Relaxed structures: LaAg2Si2

In LaAg2Si2, every Si atom was replaced by Ga, Sn or Pb. Each began in the structure of LaAg2Si2, and the atoms and the lattice relaxed within its symmetry.

LaAg2Si2 (I4/mmm), relaxed in r2SCAN (VASP):
{"group": "I4/mmm", "cell": {"a": 4.31, "c": 10.635}, "sites": [["Ag", "4d", 0, 0.5, 0.25], ["La", "2a", 0, 0, 0], ["Si", "4e", 0, 0, 0.39]]}

LaAg2Si2 (I4/mmm), relaxed in SCAN+rVV10 (VASP):
{"group": "I4/mmm", "cell": {"a": 4.285, "c": 10.518}, "sites": [["Ag", "4d", 0, 0.5, 0.25], ["La", "2a", 0, 0, 0], ["Si", "4e", 0, 0, 0.3887]]}

LaAg2Ga2 (I4/mmm), relaxed in SCAN+rVV10 (VASP):
{"group": "I4/mmm", "cell": {"a": 4.446, "c": 10.384}, "sites": [["Ag", "4d", 0, 0.5, 0.25], ["Ga", "4e", 0, 0, 0.3828], ["La", "2a", 0, 0, 0]]}

LaAg2Sn2 (I4/mmm), relaxed in PBEsol (VASP):
{"group": "I4/mmm", "cell": {"a": 4.512, "c": 11.685}, "sites": [["Ag", "4d", 0, 0.5, 0.25], ["La", "2a", 0, 0, 0], ["Sn", "4e", 0, 0, 0.3819]]}

LaAg2Sn2 (I4/mmm), relaxed in SCAN+rVV10 (VASP):
{"group": "I4/mmm", "cell": {"a": 4.548, "c": 11.655}, "sites": [["Ag", "4d", 0, 0.5, 0.25], ["La", "2a", 0, 0, 0], ["Sn", "4e", 0, 0, 0.3813]]}

LaAg2Pb2 (I4/mmm), unstable to distortion according to a learned potential, relaxed in PBEsol (VASP):
{"group": "I4/mmm", "cell": {"a": 4.559, "c": 12.301}, "sites": [["Ag", "4d", 0, 0.5, 0.25], ["La", "2a", 0, 0, 0], ["Pb", "4e", 0, 0, 0.3822]]}

LaAg2Pb2 (I4/mmm), unstable to distortion according to a learned potential, relaxed in SCAN+rVV10 (VASP):
{"group": "I4/mmm", "cell": {"a": 4.575, "c": 12.28}, "sites": [["Ag", "4d", 0, 0.5, 0.25], ["La", "2a", 0, 0, 0], ["Pb", "4e", 0, 0, 0.3826]]}

LaAg2Ga2 (I4/mmm), held on the lattice of LaAg2Si2, relaxed in r2SCAN (VASP):
{"group": "I4/mmm", "cell": {"a": 4.31, "c": 10.635}, "sites": [["Ag", "4d", 0, 0.5, 0.25], ["Ga", "4e", 0, 0, 0.3865], ["La", "2a", 0, 0, 0]]}

LaAg2Ga2 (I4/mmm), held on the lattice of LaAg2Si2, relaxed in PBEsol (VASP):
{"group": "I4/mmm", "cell": {"a": 4.257, "c": 10.528}, "sites": [["Ag", "4d", 0, 0.5, 0.25], ["Ga", "4e", 0, 0, 0.3863], ["La", "2a", 0, 0, 0]]}

LaAg2Ga2 (I4/mmm), held on the lattice of LaAg2Si2, relaxed in SCAN+rVV10 (VASP):
{"group": "I4/mmm", "cell": {"a": 4.285, "c": 10.518}, "sites": [["Ag", "4d", 0, 0.5, 0.25], ["Ga", "4e", 0, 0, 0.3855], ["La", "2a", 0, 0, 0]]}
